Relaxed structures: Ca6AuAg

One point defect at a time was put into Ca6AuAg: Ca vacancy (13-fold site); H interstitial; Ar interstitial. The perfect cell has 32 atoms. Its lattice was held, and the atoms relaxed.

A neutral Ca vacancy (13-fold site) in Ca6AuAg (I4/mmm), 32-atom cell, relaxed in r2SCAN:
31
Lattice="-2.6335 -2.6335 -9.5309 10.5341 0 0 0 -10.5341 0" pbc="T T T"
Au -0.039 -10.548 -9.514
Au 5.307 -10.549 -9.494
Ag 2.622 -7.85 -9.473
Ag 2.625 -2.681 -9.492
Ca 2.611 -10.546 -7.798
Ca -0.157 -7.714 -7.804
Ca 5.414 -7.744 -7.825
Ca -0.165 -2.819 -7.817
Ca 5.422 -2.796 -7.811
Ca 7.92 -10.54 -7.74
Ca 2.626 -5.254 -7.742
Ca 2.619 -7.907 -4.862
Ca -0.009 -10.576 -4.755
Ca 5.284 -10.508 -4.848
Ca 7.92 -7.881 -4.756
Ca 2.636 -2.617 -4.797
Ca 5.244 -5.287 -4.729
Ca 7.921 -2.636 -4.663
Ca 0.043 -5.201 -4.594
Ca 5.264 -2.625 -1.872
Ca 2.659 -10.509 -1.805
Ca 7.872 -10.498 -1.772
Ca 0.008 -7.909 -1.849
Ca 2.676 -5.299 -1.761
Ca 7.86 -5.308 -1.756
Ca 5.262 -7.909 -1.732
Ca -0.004 -2.636 -1.137
Ag 0.002 -10.302 -0.122
Ag 0.006 -5.508 -0.121
Au 2.896 -2.63 -0.147
Au 7.631 -2.628 -0.136

A neutral Ca vacancy (13-fold site) in Ca6AuAg (I4/mmm), 32-atom cell, relaxed in PBEsol (doubtful: it relaxed to a cell whose proportions differ from the given one's by over 8%):
31
Lattice="-2.6022 -2.6022 -9.3214 10.4087 0 0 0 -10.4087 0" pbc="T T T"
Au -0.04 -10.418 -9.299
Au 5.248 -10.422 -9.282
Ag 2.591 -7.751 -9.27
Ag 2.596 -2.654 -9.286
Ca 2.582 -10.421 -7.61
Ca 5.34 -7.66 -7.641
Ca -0.145 -7.635 -7.621
Ca -0.154 -2.774 -7.633
Ca 5.35 -2.753 -7.625
Ca 7.826 -10.416 -7.547
Ca 2.593 -5.191 -7.548
Ca 2.594 -7.81 -4.751
Ca 5.217 -10.388 -4.741
Ca 7.819 -7.788 -4.655
Ca 2.594 -2.59 -4.683
Ca -0.005 -10.448 -4.648
Ca 5.191 -5.219 -4.631
Ca 7.836 -2.604 -4.559
Ca 0.032 -5.143 -4.501
Ca 5.201 -2.594 -1.86
Ca 2.628 -10.383 -1.778
Ca 7.779 -10.374 -1.75
Ca 0.007 -7.814 -1.837
Ca 5.2 -7.813 -1.703
Ca 2.641 -5.235 -1.742
Ca 7.769 -5.242 -1.733
Ca -0.004 -2.605 -1.106
Ag -0.001 -10.17 -0.118
Ag 0.006 -5.452 -0.114
Au 2.867 -2.601 -0.142
Au 7.534 -2.597 -0.129

A neutral H interstitial in Ca6AuAg (I4/mmm), 32-atom cell, relaxed in r2SCAN:
33
Lattice="-2.6335 -2.6335 -9.5309 10.5341 0 0 0 -10.5341 0" pbc="T T T"
Ca 5.314 -7.934 -7.862
Ca 7.932 -5.314 -7.854
Ca 2.679 -10.566 -7.829
Ca 7.95 -10.602 -7.821
Ca 0.05 -7.935 -7.819
Ca 2.648 -5.299 -7.817
Ca 0.03 -2.682 -7.826
Ca 5.315 -2.664 -7.817
Ca 7.931 -7.955 -4.855
Ca 0.05 -10.562 -4.81
Ca 5.321 -10.581 -4.793
Ca 2.665 -7.927 -4.813
Ca 5.295 -5.319 -4.831
Ca 2.689 -2.665 -4.835
Ca -0.024 -5.248 -4.709
Ca 7.996 -2.734 -4.73
H 9.248 -3.984 -3.323
Ca 7.997 -5.25 -1.865
Ca -0.02 -2.735 -1.863
Ca 2.671 -10.58 -1.798
Ca 7.924 -10.551 -1.774
Ca 0.056 -7.96 -1.775
Ca 5.322 -7.928 -1.797
Ca 2.695 -5.323 -1.775
Ca 5.285 -2.656 -1.773
Au 7.948 -7.919 -0.051
Ag 5.337 -5.299 -0.055
Au 2.641 -2.674 -0.064
Ag 0.04 -0.085 -0.077
Au 2.687 -7.95 -0.033
Ag 0.068 -5.338 -0.028
Au 7.905 -2.638 -0.025
Ag 5.298 -0.024 -0.027

A neutral H interstitial in Ca6AuAg (I4/mmm), 32-atom cell, relaxed in PBEsol (doubtful: it relaxed to a cell whose proportions differ from the given one's by over 8%):
33
Lattice="-2.6022 -2.6022 -9.3214 10.4087 0 0 0 -10.4087 0" pbc="T T T"
Ca 5.251 -7.838 -7.664
Ca 7.836 -5.253 -7.663
Ca 7.854 -10.475 -7.636
Ca 2.647 -10.441 -7.641
Ca 0.05 -7.841 -7.635
Ca 2.616 -5.238 -7.631
Ca 0.031 -2.649 -7.644
Ca 5.252 -2.631 -7.632
Ca 5.255 -10.453 -4.689
Ca 0.049 -10.439 -4.704
Ca 7.839 -7.86 -4.74
Ca 2.635 -7.835 -4.708
Ca 5.234 -5.254 -4.718
Ca 2.656 -2.635 -4.727
Ca -0.018 -5.191 -4.62
Ca 7.894 -2.695 -4.64
H 9.137 -3.937 -3.261
Ca 2.642 -10.451 -1.776
Ca 7.833 -10.429 -1.753
Ca 0.053 -7.864 -1.755
Ca 5.257 -7.836 -1.771
Ca 2.66 -5.258 -1.755
Ca 7.898 -5.19 -1.824
Ca -0.016 -2.698 -1.828
Ca 5.224 -2.627 -1.752
Ag 5.274 -5.238 -0.052
Au 2.607 -2.64 -0.064
Ag 0.043 -0.082 -0.074
Au 2.653 -7.854 -0.035
Au 7.851 -7.822 -0.047
Ag 0.068 -5.276 -0.023
Au 7.808 -2.604 -0.017
Ag 5.239 -0.028 -0.028

A neutral Ar interstitial in Ca6AuAg (I4/mmm), 32-atom cell, relaxed in r2SCAN:
33
Lattice="-2.6335 -2.6335 -9.5309 10.5341 0 0 0 -10.5341 0" pbc="T T T"
Ag 7.896 -13.16 -9.527
Au 0 -10.533 -9.519
Au 5.269 -10.535 -9.526
Ag -2.633 -7.905 -9.53
Ag 2.633 -7.898 -9.527
Au 0.002 -5.267 -9.525
Ag 2.635 -2.636 -9.521
Ca -0.003 -2.637 -7.921
Ca 2.639 -10.531 -7.753
Ca 7.895 -10.53 -7.75
Ca -0.003 -7.899 -7.829
Ca 5.269 -7.898 -7.829
Ca 2.639 -5.271 -7.756
Ca 5.268 -2.638 -7.837
Ca 7.892 -5.272 -7.71
Ca 5.267 -10.423 -4.752
Ca -0.003 -10.154 -4.758
Ca 2.745 -7.899 -4.778
Ca 7.789 -7.904 -4.767
Ca 0.006 -5.649 -4.75
Ca 3.016 -2.639 -4.789
Ca 7.519 -2.627 -4.779
Ca 5.266 -5.378 -4.74
Ar 0.002 -2.636 -4.697
Ca 2.64 -10.525 -1.801
Ca 7.895 -10.528 -1.771
Ca 2.638 -5.273 -1.765
Ca 7.897 -5.274 -1.769
Ca 0.004 -7.901 -1.691
Ca 5.265 -7.902 -1.691
Ca 5.265 -2.631 -1.698
Ca 0.003 -2.631 -1.576
Au 7.898 -2.636 -0.001
